Relaxed structures: Ag2O

One point defect at a time was put into Ag2O: Ag vacancy; H interstitial. The perfect cell has 24 atoms. Its lattice was held, and the atoms relaxed.

A neutral Ag vacancy in Ag2O (Pn-3m), 24-atom cell, relaxed in PBE:
{"group": "R-3m", "cell": {"a": 13.612, "c": 8.336}, "sites": [["Ag", "9e", 0, 0.5, 0], ["Ag", "18f", 0, 0.2558, 0], ["Ag", "18h", 0.0805, 0.1611, 0.6727], ["O", "6c", 0, 0, 0.2343], ["O", "18h", 0.0047, 0.5024, 0.2533]]}

A neutral H interstitial in Ag2O (Pn-3m), 24-atom cell, relaxed in PBE:
25
Lattice="4.8127 4.8127 4.8127 -4.8127 4.8127 -4.8127 -4.8127 -4.8127 4.8127" pbc="T T T"
O -2.373 2.777 -2.267
O -2.439 6.816 -1.997
Ag -3.614 1.534 -1.149
Ag -1.171 8.192 -1.062
O -4.778 0.196 -0.039
Ag -1.163 1.243 1.065
Ag -8.388 -0.935 1.232
Ag -0.91 5.891 1.151
Ag -5.983 1.068 1.439
Ag -3.898 3.397 1.422
Ag 1.32 3.296 1.523
O -2.373 7.086 2.042
O -2.306 2.447 2.372
Ag -1.084 -1.038 2.994
Ag -3.614 5.968 3.285
Ag 0.445 1.26 3.559
Ag -1.163 3.754 3.576
Ag -5.722 -1.144 3.741
Ag -3.249 1.112 3.707
O -4.331 -0.164 4.984
O -0.635 -0.392 5.211
H -1.491 -0.74 5.559
Ag 1.238 3.587 5.754
Ag -1.084 1.825 5.857
O 0.035 0.045 9.436
